Relaxed structures: Y2AgSi

In Y2AgSi, every Si atom was replaced by Ga, Ge or Sn. Each began in the structure of Y2AgSi, and the atoms and the lattice relaxed within its symmetry.

Y2AgSi (Amm2), relaxed in PBEsol (our DFT code):
{"group": "Amm2", "cell": {"a": 4.21, "b": 4.033, "c": 10.805}, "sites": [["Ag", "2a", 0, 0, 0.7122], ["Si", "2b", 0.5, 0, 0.5582], ["Y", "2a", 0, 0, 0.9995], ["Y", "2b", 0.5, 0, 0.2813]]}

Y2AgSi (Amm2), relaxed in LDA (GPAW):
{"group": "Amm2", "cell": {"a": 4.169, "b": 3.984, "c": 10.694}, "sites": [["Ag", "2a", 0, 0, 0.7124], ["Si", "2b", 0.5, 0, 0.558], ["Y", "2a", 0, 0, 0.9992], ["Y", "2b", 0.5, 0, 0.2816]]}

Y2AgSi (Amm2), relaxed in MS-PBEl (VASP):
{"group": "Amm2", "cell": {"a": 4.245, "b": 4.132, "c": 10.939}, "sites": [["Ag", "2a", 0, 0, 0.7124], ["Si", "2b", 0.5, 0, 0.5591], ["Y", "2a", 0, 0, 0.0005], ["Y", "2b", 0.5, 0, 0.2792]]}

Y2AgSi (Amm2), relaxed in SCAN (GPAW):
{"group": "Amm2", "cell": {"a": 4.231, "b": 4.102, "c": 10.853}, "sites": [["Ag", "2a", 0, 0, 0.7139], ["Si", "2b", 0.5, 0, 0.5581], ["Y", "2a", 0, 0, 0.0005], ["Y", "2b", 0.5, 0, 0.2787]]}

Y2AgSi (Amm2), relaxed in HSE06 (our DFT code):
{"group": "Amm2", "cell": {"a": 4.248, "b": 4.123, "c": 10.921}, "sites": [["Ag", "2a", 0, 0, 0.7123], ["Si", "2b", 0.5, 0, 0.5585], ["Y", "2a", 0, 0, 0.0009], ["Y", "2b", 0.5, 0, 0.2794]]}

Y2AgSi (Amm2), relaxed in HSE03 (our DFT code):
{"group": "Amm2", "cell": {"a": 4.252, "b": 4.118, "c": 10.927}, "sites": [["Ag", "2a", 0, 0, 0.7124], ["Si", "2b", 0.5, 0, 0.5583], ["Y", "2a", 0, 0, 0.0008], ["Y", "2b", 0.5, 0, 0.2798]]}

Y2AgGa (Amm2), relaxed in PBEsol (our DFT code):
{"group": "Amm2", "cell": {"a": 4.513, "b": 3.714, "c": 11.122}, "sites": [["Ag", "2a", 0, 0, 0.7118], ["Ga", "2b", 0.5, 0, 0.5598], ["Y", "2a", 0, 0, 0.9929], ["Y", "2b", 0.5, 0, 0.2868]]}

Y2AgGa (Amm2), relaxed in MS-PBEl (VASP):
{"group": "Amm2", "cell": {"a": 4.557, "b": 3.804, "c": 11.267}, "sites": [["Ag", "2a", 0, 0, 0.7116], ["Ga", "2b", 0.5, 0, 0.56], ["Y", "2a", 0, 0, 0.9944], ["Y", "2b", 0.5, 0, 0.2852]]}

Y2AgGa (Amm2), relaxed in SCAN (GPAW):
{"group": "Amm2", "cell": {"a": 4.514, "b": 3.794, "c": 11.17}, "sites": [["Ag", "2a", 0, 0, 0.7128], ["Ga", "2b", 0.5, 0, 0.5591], ["Y", "2a", 0, 0, 0.9952], ["Y", "2b", 0.5, 0, 0.284]]}

Y2AgGa (Amm2), relaxed in HSE06 (our DFT code):
{"group": "Amm2", "cell": {"a": 4.6, "b": 3.754, "c": 11.319}, "sites": [["Ag", "2a", 0, 0, 0.7122], ["Ga", "2b", 0.5, 0, 0.5598], ["Y", "2a", 0, 0, 0.9932], ["Y", "2b", 0.5, 0, 0.286]]}

Y2AgGa (Amm2), relaxed in HSE03 (our DFT code):
{"group": "Amm2", "cell": {"a": 4.606, "b": 3.754, "c": 11.322}, "sites": [["Ag", "2a", 0, 0, 0.7122], ["Ga", "2b", 0.5, 0, 0.5596], ["Y", "2a", 0, 0, 0.993], ["Y", "2b", 0.5, 0, 0.2863]]}

Y2AgGe (Amm2), relaxed in PBEsol (our DFT code):
{"group": "Amm2", "cell": {"a": 4.256, "b": 4.031, "c": 10.868}, "sites": [["Ag", "2a", 0, 0, 0.7162], ["Ge", "2b", 0.5, 0, 0.5548], ["Y", "2a", 0, 0, 0.0003], ["Y", "2b", 0.5, 0, 0.2799]]}

Y2AgGe (Amm2), relaxed in MS-PBEl (VASP):
{"group": "Amm2", "cell": {"a": 4.274, "b": 4.123, "c": 11.033}, "sites": [["Ag", "2a", 0, 0, 0.7155], ["Ge", "2b", 0.5, 0, 0.5551], ["Y", "2a", 0, 0, 0.001], ["Y", "2b", 0.5, 0, 0.2795]]}

Y2AgGe (Amm2), relaxed in SCAN (GPAW):
{"group": "Amm2", "cell": {"a": 4.262, "b": 4.097, "c": 10.909}, "sites": [["Ag", "2a", 0, 0, 0.7167], ["Ge", "2b", 0.5, 0, 0.5555], ["Y", "2a", 0, 0, 0.0008], ["Y", "2b", 0.5, 0, 0.2782]]}

Y2AgGe (Amm2), relaxed in HSE06 (our DFT code):
{"group": "Amm2", "cell": {"a": 4.289, "b": 4.129, "c": 10.984}, "sites": [["Ag", "2a", 0, 0, 0.7158], ["Ge", "2b", 0.5, 0, 0.5556], ["Y", "2a", 0, 0, 0.0012], ["Y", "2b", 0.5, 0, 0.2786]]}

Y2AgGe (Amm2), relaxed in HSE03 (our DFT code):
{"group": "Amm2", "cell": {"a": 4.295, "b": 4.123, "c": 10.994}, "sites": [["Ag", "2a", 0, 0, 0.716], ["Ge", "2b", 0.5, 0, 0.5553], ["Y", "2a", 0, 0, 0.0011], ["Y", "2b", 0.5, 0, 0.2789]]}

Y2AgSn (Amm2), relaxed in PBEsol (our DFT code):
{"group": "Amm2", "cell": {"a": 4.438, "b": 4.097, "c": 11.24}, "sites": [["Ag", "2a", 0, 0, 0.7204], ["Sn", "2b", 0.5, 0, 0.5569], ["Y", "2a", 0, 0, 0.9947], ["Y", "2b", 0.5, 0, 0.2791]]}

Y2AgSn (Amm2), relaxed in LDA (GPAW):
{"group": "Amm2", "cell": {"a": 4.382, "b": 4.051, "c": 11.107}, "sites": [["Ag", "2a", 0, 0, 0.7205], ["Sn", "2b", 0.5, 0, 0.5569], ["Y", "2a", 0, 0, 0.9946], ["Y", "2b", 0.5, 0, 0.2792]]}

Y2AgSn (Amm2), relaxed in MS-PBEl (VASP):
{"group": "Amm2", "cell": {"a": 4.457, "b": 4.194, "c": 11.371}, "sites": [["Ag", "2a", 0, 0, 0.7193], ["Sn", "2b", 0.5, 0, 0.558], ["Y", "2a", 0, 0, 0.9954], ["Y", "2b", 0.5, 0, 0.2785]]}

Y2AgSn (Amm2), relaxed in SCAN (GPAW):
{"group": "Amm2", "cell": {"a": 4.44, "b": 4.165, "c": 11.283}, "sites": [["Ag", "2a", 0, 0, 0.7217], ["Sn", "2b", 0.5, 0, 0.5566], ["Y", "2a", 0, 0, 0.9956], ["Y", "2b", 0.5, 0, 0.2773]]}

Y2AgSn (Amm2), relaxed in HSE06 (our DFT code):
{"group": "Amm2", "cell": {"a": 4.449, "b": 4.244, "c": 11.335}, "sites": [["Ag", "2a", 0, 0, 0.7202], ["Sn", "2b", 0.5, 0, 0.5568], ["Y", "2a", 0, 0, 0.997], ["Y", "2b", 0.5, 0, 0.2772]]}

Y2AgSn (Amm2), relaxed in HSE03 (our DFT code):
{"group": "Amm2", "cell": {"a": 4.461, "b": 4.228, "c": 11.35}, "sites": [["Ag", "2a", 0, 0, 0.7203], ["Sn", "2b", 0.5, 0, 0.5567], ["Y", "2a", 0, 0, 0.9966], ["Y", "2b", 0.5, 0, 0.2776]]}

Y2AgGe (Amm2), held on the lattice of Y2AgSi, relaxed in r2SCAN (our DFT code):
{"group": "Amm2", "cell": {"a": 4.249, "b": 4.113, "c": 10.902}, "sites": [["Ag", "2a", 0, 0, 0.7179], ["Ge", "2b", 0.5, 0, 0.5543], ["Y", "2a", 0, 0, 0.0012], ["Y", "2b", 0.5, 0, 0.2778]]}

Y2AgGe (Amm2), held on the lattice of Y2AgSi, relaxed in PBEsol (our DFT code):
{"group": "Amm2", "cell": {"a": 4.21, "b": 4.033, "c": 10.805}, "sites": [["Ag", "2a", 0, 0, 0.7163], ["Ge", "2b", 0.5, 0, 0.5547], ["Y", "2a", 0, 0, 0.0001], ["Y", "2b", 0.5, 0, 0.2802]]}

Y2AgGe (Amm2), held on the lattice of Y2AgSi, relaxed in MS-PBEl (VASP):
{"group": "Amm2", "cell": {"a": 4.245, "b": 4.133, "c": 10.938}, "sites": [["Ag", "2a", 0, 0, 0.7155], ["Ge", "2b", 0.5, 0, 0.5554], ["Y", "2a", 0, 0, 0.0007], ["Y", "2b", 0.5, 0, 0.2796]]}

Y2AgGe (Amm2), held on the lattice of Y2AgSi, relaxed in SCAN (GPAW):
{"group": "Amm2", "cell": {"a": 4.23, "b": 4.102, "c": 10.854}, "sites": [["Ag", "2a", 0, 0, 0.7167], ["Ge", "2b", 0.5, 0, 0.5555], ["Y", "2a", 0, 0, 0.0006], ["Y", "2b", 0.5, 0, 0.2785]]}

Y2AgGe (Amm2), held on the lattice of Y2AgSi, relaxed in HSE06 (our DFT code):
{"group": "Amm2", "cell": {"a": 4.248, "b": 4.124, "c": 10.921}, "sites": [["Ag", "2a", 0, 0, 0.7159], ["Ge", "2b", 0.5, 0, 0.5554], ["Y", "2a", 0, 0, 0.0009], ["Y", "2b", 0.5, 0, 0.2789]]}

Y2AgGe (Amm2), held on the lattice of Y2AgSi, relaxed in HSE03 (our DFT code):
{"group": "Amm2", "cell": {"a": 4.251, "b": 4.119, "c": 10.927}, "sites": [["Ag", "2a", 0, 0, 0.716], ["Ge", "2b", 0.5, 0, 0.5551], ["Y", "2a", 0, 0, 0.0008], ["Y", "2b", 0.5, 0, 0.2792]]}
